Relaxed structures: Hf2S3Te

In a sheet of Hf2S3Te, one Te atom in 6 was replaced by As or Sb. All runs used one cell of 36 atoms, in which the atoms and the in-plane lattice relaxed.

A sheet of Hf2S3Te, relaxed in r2SCAN:
36
Lattice="6.4504 11.1949 0 -12.9008 0 0 0 0 16.3509" pbc="T T F"
Te -11.084 0 6.542
Te -4.634 0 6.542
Te -4.634 3.732 6.542
Te 1.817 3.732 6.542
Te -4.634 7.463 6.542
Te 1.817 7.463 6.542
S -7.841 1.866 7.047
S -1.39 1.866 7.047
S -7.841 5.597 7.047
S -1.39 5.597 7.047
S -1.39 9.329 7.047
S 5.06 9.329 7.047
Hf -6.811 0 8.442
Hf -0.361 0 8.442
Hf -6.811 3.732 8.442
Hf -0.361 3.732 8.442
Hf -6.811 7.463 8.442
Hf -0.361 7.463 8.442
Hf -9.962 1.866 8.452
Hf -3.512 1.866 8.452
Hf -3.512 5.597 8.452
Hf 2.939 5.597 8.452
Hf -3.512 9.329 8.452
Hf 2.939 9.329 8.452
S -8.951 0 9.824
S -2.501 0 9.824
S -5.678 1.866 9.793
S 0.773 1.866 9.793
S -8.951 3.732 9.824
S -2.501 3.732 9.824
S -5.678 5.597 9.793
S 0.773 5.597 9.793
S -2.501 7.463 9.824
S 3.949 7.463 9.824
S -5.678 9.329 9.793
S 0.773 9.329 9.793

A sheet of Hf2S3Te, relaxed in PBEsol:
36
Lattice="6.3457 10.9471 0 -12.6914 0 0 0 0 16.3509" pbc="T T F"
Te -10.907 0 6.519
Te -4.562 0 6.519
Te -4.562 3.649 6.519
Te 1.784 3.649 6.519
Te -4.562 7.298 6.519
Te 1.784 7.298 6.519
S -7.714 1.825 7.019
S -1.368 1.825 7.019
S -7.714 5.474 7.019
S -1.368 5.474 7.019
S -1.368 9.123 7.019
S 4.977 9.123 7.019
Hf -6.707 0 8.443
Hf -0.361 0 8.443
Hf -6.707 3.649 8.443
Hf -0.361 3.649 8.443
Hf -6.707 7.298 8.443
Hf -0.361 7.298 8.443
Hf -9.799 1.825 8.457
Hf -3.454 1.825 8.457
Hf -3.454 5.474 8.457
Hf 2.892 5.474 8.457
Hf -3.454 9.123 8.457
Hf 2.892 9.123 8.457
S -5.582 1.825 9.81
S 0.763 1.825 9.81
S -5.582 5.474 9.81
S 0.763 5.474 9.81
S -5.582 9.123 9.81
S 0.763 9.123 9.81
S -8.8 0 9.851
S -2.454 0 9.851
S -8.8 3.649 9.851
S -2.454 3.649 9.851
S -2.454 7.298 9.851
S 3.891 7.298 9.851

As substituting for Te in a sheet of Hf2S3Te, 1 in 6, relaxed in r2SCAN:
36
Lattice="6.4652 11.0294 0 -12.9304 0 0 0 0 16.3509" pbc="T T F"
Te -4.645 0 6.513
Te 1.803 3.641 6.5
Te -4.655 3.674 6.512
Te -4.662 7.388 6.5
Te 1.81 7.355 6.512
As -11.12 0 6.772
S -7.876 1.825 7.032
S -1.397 1.839 7.029
S -7.875 5.507 7.029
S -1.41 5.522 7.029
S -1.411 9.205 7.032
S 5.068 9.191 7.029
Hf -6.838 0 8.448
Hf -0.253 0 8.391
Hf -10.021 1.763 8.438
Hf -6.851 3.661 8.438
Hf -0.362 3.67 8.436
Hf -6.827 7.359 8.436
Hf -0.386 7.368 8.438
Hf -3.556 9.266 8.438
Hf -3.483 1.825 8.47
Hf -3.513 5.534 8.452
Hf 2.952 5.495 8.452
Hf 2.982 9.204 8.47
S -2.484 0 9.835
S -5.674 1.841 9.786
S 0.763 1.877 9.828
S -8.98 3.661 9.825
S -2.504 3.688 9.831
S -5.682 5.506 9.778
S 0.783 5.524 9.778
S 3.962 7.341 9.831
S -2.515 7.369 9.825
S -5.702 9.152 9.828
S 0.792 9.188 9.786
S -8.931 0 9.874

As substituting for Te in a sheet of Hf2S3Te, 1 in 6, relaxed in PBEsol:
36
Lattice="6.3634 10.8182 0 -12.7268 0 0 0 0 16.3509" pbc="T T F"
Te -4.575 0 6.5
Te -4.586 3.606 6.499
Te 1.773 3.565 6.486
Te 1.777 7.212 6.499
Te -4.59 7.254 6.486
As -10.949 0 6.737
S -7.749 1.79 7.01
S -1.375 1.806 7.003
S -7.748 5.403 7.006
S -1.385 5.415 7.006
S -1.386 9.028 7.01
S 4.989 9.013 7.003
Hf -0.26 0 8.392
Hf -9.861 1.739 8.441
Hf -6.747 3.592 8.444
Hf -0.362 3.6 8.442
Hf -3.464 5.426 8.448
Hf 2.9 5.392 8.448
Hf -6.726 7.218 8.442
Hf -0.384 7.226 8.444
Hf -3.498 9.079 8.441
Hf -6.734 0 8.453
Hf -3.431 1.791 8.467
Hf 2.933 9.027 8.467
S -2.428 0 9.85
S -5.578 1.806 9.806
S 0.754 1.839 9.845
S -8.839 3.589 9.843
S -2.46 3.619 9.85
S -5.588 5.4 9.799
S 0.775 5.419 9.799
S -2.475 7.229 9.843
S 3.904 7.199 9.85
S -5.609 8.979 9.845
S 0.785 9.012 9.806
S -8.789 0 9.887

Sb substituting for Te in a sheet of Hf2S3Te, 1 in 6, relaxed in r2SCAN:
36
Lattice="6.4757 11.0307 0 -12.9514 0 0 0 0 16.3509" pbc="T T F"
Sb -11.161 0 6.459
Te -4.657 0 6.525
Te 1.81 3.548 6.51
Te -4.664 3.713 6.512
Te 1.812 7.318 6.512
Te -4.665 7.482 6.51
S -1.407 1.837 7.039
S -7.882 5.514 7.024
S -1.406 5.517 7.024
S 5.069 9.194 7.039
S -7.881 1.821 7.059
S -1.406 9.21 7.059
Hf -3.509 1.835 8.45
Hf -6.844 3.671 8.436
Hf -0.381 3.67 8.442
Hf -3.524 5.535 8.429
Hf 2.952 5.496 8.429
Hf -6.856 7.361 8.442
Hf -0.369 7.36 8.436
Hf 2.966 9.196 8.45
Hf -6.822 0 8.457
Hf -0.327 0 8.461
Hf -9.996 1.797 8.513
Hf -3.521 9.234 8.513
S -2.52 0 9.837
S -5.68 1.854 9.798
S 0.766 1.858 9.832
S -8.976 3.676 9.837
S -2.514 3.701 9.826
S -5.683 5.524 9.775
S 0.793 5.507 9.775
S 3.962 7.33 9.826
S -2.5 7.355 9.837
S -5.709 9.173 9.832
S 0.796 9.177 9.798
S -8.94 0 9.899

Sb substituting for Te in a sheet of Hf2S3Te, 1 in 6, relaxed in PBEsol:
36
Lattice="6.3705 10.7572 0 -12.7409 0 0 0 0 16.3509" pbc="T T F"
Sb -10.988 0 6.439
Te -4.592 0 6.493
Te 1.779 3.396 6.485
Te -4.595 3.634 6.471
Te 1.775 7.123 6.471
Te -4.591 7.361 6.485
S -7.765 1.769 7.036
S -1.379 1.774 7.012
S -7.753 5.386 6.982
S -1.383 5.372 6.982
S -1.394 8.989 7.036
S 4.992 8.983 7.012
Hf -3.459 1.79 8.438
Hf -6.737 3.584 8.426
Hf -0.386 3.576 8.444
Hf -3.469 5.391 8.411
Hf 2.902 5.366 8.411
Hf -6.756 7.181 8.444
Hf -0.366 7.173 8.426
Hf 2.911 8.967 8.438
Hf -6.709 0 8.464
Hf -0.354 0 8.509
Hf -9.822 1.762 8.549
Hf -3.451 8.995 8.549
S -5.579 1.816 9.815
S -2.47 3.613 9.847
S -5.58 5.389 9.785
S 0.79 5.368 9.785
S 3.9 7.145 9.847
S 0.792 8.941 9.815
S -8.774 0 9.947
S -2.484 0 9.874
S 0.758 1.817 9.867
S -8.815 3.599 9.868
S -2.444 7.158 9.868
S -5.613 8.941 9.867
